Computed properties of Al2AsP (P4/mmm)

This crystal was modelled from AlN (F-43m) by replacing N by P, then relaxing it anew from the rocksalt structure, then making a 1 + 1 superlattice of P and As (110) planes.

How was it computed?
We optimised the atoms and lattice with plane-wave PBE in VASP, keeping the symmetry. For comparison we relaxed it with the machine-learned potential PET-OMAD-S and LDA (Quantum ESPRESSO).

Computing times, on virtual CPUs of a shared server
Method | k-points | One run
PBE (VASP) | 11×11×8 | not given
LDA (Quantum ESPRESSO) | 11×11×8 | 2.6 min on 2 CPUs
SCAN (GPAW) | 11×11×8 | not given
PET-OMAD-S | n/a | under 1 s on 1 CPU
One run is the wall time to compute the 4-atom cell from scratch, at fixed geometry with those k-points, plus any analysis of its bands, orbitals and charges, which differs between methods.

The density of states is a broadened average over interpolated bands, and can be 20% or more from the value at the Fermi level itself. The formation energy's elemental references include orthorhombic P.

Where are the atoms?
The crystal is tetragonal (P4/mmm). Its primitive cell in extended XYZ format, in Å:
4
Lattice="-3.674 0 0 0 0 -3.674 0 -5.1769 0" pbc="T T T"
As 0 0 0
P -1.837 -2.588 -1.837
Al 0 -2.588 0
Al -1.837 0 -1.837

What does the calculation predict?
Formation energy (eV/atom): PBE gives −0.255, PET-OMAD-S gives −0.280, LDA gives −0.310
Volume per atom (Å³): PBE gives 17.47, PET-OMAD-S gives 17.00, LDA gives 16.63
Bulk modulus (GPa): PET-OMAD-S gives 93
Density of states within 0.4 eV of E_F (states/eV per atom): PBE gives 0.34, LDA gives 0.33

It has no band gap in PBE, and the states at the Fermi level are mainly As p and P p.

What is known of its stability?
At 0 K, PET-OMAD-S finds it unstable, with imaginary vibration at the zone centre (down to 60i cm⁻¹).